Relaxed structures: V3Co2NiSi3

A uniaxial stress strained V3Co2NiSi3 along [1-100]. Positive strain is tensile. Indices refer to the conventional cell of the ordered crystal (P3m1). The atoms and the rest of the lattice relaxed, so that the only stress is the imposed one.

V3Co2NiSi3 (P3m1), spin-polarized, relaxed in r2SCAN (doubtful: the cell's symmetry or starting geometry may have kept it from a lower structure):
{"group": "P3m1", "cell": {"a": 3.801, "c": 9.583}, "sites": [["Co", "1b", "1/3", "2/3", 0.3323], ["Co", "1c", "2/3", "1/3", 0.6613], ["Ni", "1a", 0, 0, 0.005], ["Si", "1b", "1/3", "2/3", 0.0896], ["Si", "1b", "1/3", "2/3", 0.5788], ["Si", "1c", "2/3", "1/3", 0.416], ["V", "1a", 0, 0, 0.2547], ["V", "1a", 0, 0, 0.7363], ["V", "1c", "2/3", "1/3", 0.926]]}

V3Co2NiSi3 (P3m1), -0.8% uniaxial strain along [1-100], spin-polarized, relaxed in PBE:
{"group": "Cm", "cell": {"a": 6.574, "b": 3.833, "c": 9.665, "beta": 90.02}, "sites": [["Co", "2a", 0.1677, 0.5, 0.6607], ["Co", "2a", 0.3331, 0, 0.3325], ["Ni", "2a", 0.4992, 0.5, 0.0045], ["Si", "2a", 0.1671, 0.5, 0.4161], ["Si", "2a", 0.3334, 0, 0.0899], ["Si", "2a", 0.3336, 0, 0.5794], ["V", "2a", 0.0012, 0, 0.7372], ["V", "2a", 0.1652, 0.5, 0.9247], ["V", "2a", 0.4995, 0.5, 0.255]]}

V3Co2NiSi3 (P3m1), -0.8% uniaxial strain along [1-100], spin-polarized, relaxed in r2SCAN (doubtful):
{"group": "Cm", "cell": {"a": 6.53, "b": 3.814, "c": 9.603, "beta": 90.66}, "sites": [["Co", "2a", 0.1731, 0.5, 0.6611], ["Co", "2a", 0.3332, 0, 0.3324], ["Ni", "2a", 0.4932, 0.5, 0.0052], ["Si", "2a", 0.1687, 0.5, 0.4164], ["Si", "2a", 0.3296, 0, 0.09], ["Si", "2a", 0.3371, 0, 0.5784], ["V", "2a", 0.0078, 0, 0.7362], ["V", "2a", 0.1587, 0.5, 0.9256], ["V", "2a", 0.4986, 0.5, 0.2548]]}

V3Co2NiSi3 (P3m1), +0.8% uniaxial strain along [1-100], spin-polarized, relaxed in PBE:
{"group": "Cm", "cell": {"a": 6.68, "b": 3.818, "c": 9.62, "beta": 90.09}, "sites": [["Co", "2a", 0.1664, 0.5, 0.3326], ["Co", "2a", 0.335, 0, 0.6615], ["Ni", "2a", 0.4986, 0.5, 0.0041], ["Si", "2a", 0.1663, 0.5, 0.0892], ["Si", "2a", 0.1674, 0.5, 0.5806], ["Si", "2a", 0.3339, 0, 0.4151], ["V", "2a", 0.0018, 0, 0.7365], ["V", "2a", 0.3312, 0, 0.9251], ["V", "2a", 0.4994, 0.5, 0.2552]]}

V3Co2NiSi3 (P3m1), +0.8% uniaxial strain along [1-100], spin-polarized, relaxed in r2SCAN (doubtful: the cells may differ in a second way, such as a distortion that only some of them made, so their differences needn't come from the stated change):
{"group": "Cm", "cell": {"a": 6.636, "b": 3.783, "c": 9.571, "beta": 90.87}, "sites": [["Co", "2a", 0.1663, 0.5, 0.3323], ["Co", "2a", 0.3424, 0, 0.6618], ["Ni", "2a", 0.4907, 0.5, 0.0048], ["Si", "2a", 0.1617, 0.5, 0.0895], ["Si", "2a", 0.172, 0.5, 0.579], ["Si", "2a", 0.3356, 0, 0.4161], ["V", "2a", 0.0097, 0, 0.736], ["V", "2a", 0.3235, 0, 0.9256], ["V", "2a", 0.4981, 0.5, 0.2549]]}

V3Co2NiSi3 (P3m1), +1.6% uniaxial strain along [1-100], spin-polarized, relaxed in PBE:
{"group": "Cm", "cell": {"a": 6.733, "b": 3.81, "c": 9.599, "beta": 90.27}, "sites": [["Co", "2a", 0.1661, 0.5, 0.3327], ["Co", "2a", 0.3375, 0, 0.662], ["Ni", "2a", 0.4963, 0.5, 0.0039], ["Si", "2a", 0.1654, 0.5, 0.0889], ["Si", "2a", 0.1687, 0.5, 0.5811], ["Si", "2a", 0.3346, 0, 0.4147], ["V", "2a", 0.0046, 0, 0.7362], ["V", "2a", 0.3282, 0, 0.9252], ["V", "2a", 0.4986, 0.5, 0.2553]]}

V3Co2NiSi3 (P3m1), +1.6% uniaxial strain along [1-100], spin-polarized, relaxed in r2SCAN (doubtful: the cells may differ in a second way, such as a distortion that only some of them made, so their differences needn't come from the stated change):
{"group": "Cm", "cell": {"a": 6.689, "b": 3.774, "c": 9.551, "beta": 90.92}, "sites": [["Co", "2a", 0.1659, 0.5, 0.3324], ["Co", "2a", 0.3439, 0, 0.6622], ["Ni", "2a", 0.4896, 0.5, 0.0044], ["Si", "2a", 0.1615, 0.5, 0.0892], ["Si", "2a", 0.1727, 0.5, 0.5797], ["Si", "2a", 0.3359, 0, 0.4158], ["V", "2a", 0.011, 0, 0.736], ["V", "2a", 0.3219, 0, 0.9253], ["V", "2a", 0.4975, 0.5, 0.2551]]}

V3Co2NiSi3 (P3m1), +1.6% uniaxial strain along [1-100], other dimensions held, spin-polarized, relaxed in PBE:
{"group": "Cm", "cell": {"a": 6.733, "b": 3.826, "c": 9.641, "beta": 90.0}, "sites": [["Co", "2a", 0.166, 0.5, 0.6673], ["Co", "2a", 0.3362, 0, 0.3383], ["Ni", "2a", 0.4978, 0.5, 0.9959], ["Si", "2a", 0.1659, 0.5, 0.9109], ["Si", "2a", 0.1683, 0.5, 0.4189], ["Si", "2a", 0.3337, 0, 0.5854], ["V", "2a", 0.003, 0, 0.2639], ["V", "2a", 0.3301, 0, 0.0747], ["V", "2a", 0.4989, 0.5, 0.7446]]}

V3Co2NiSi3 (P3m1), +1.6% uniaxial strain along [1-100], other dimensions held, spin-polarized, relaxed in r2SCAN (doubtful: the cells may differ in a second way, such as a distortion that only some of them made, so their differences needn't come from the stated change):
{"group": "Cm", "cell": {"a": 6.688, "b": 3.801, "c": 9.583, "beta": 90.0}, "sites": [["Co", "2a", 0.165, 0.5, 0.6677], ["Co", "2a", 0.3423, 0, 0.3382], ["Ni", "2a", 0.4921, 0.5, 0.9953], ["Si", "2a", 0.1621, 0.5, 0.9108], ["Si", "2a", 0.1734, 0.5, 0.4202], ["Si", "2a", 0.3331, 0, 0.5846], ["V", "2a", 0.009, 0, 0.2644], ["V", "2a", 0.3254, 0, 0.0739], ["V", "2a", 0.4976, 0.5, 0.745]]}
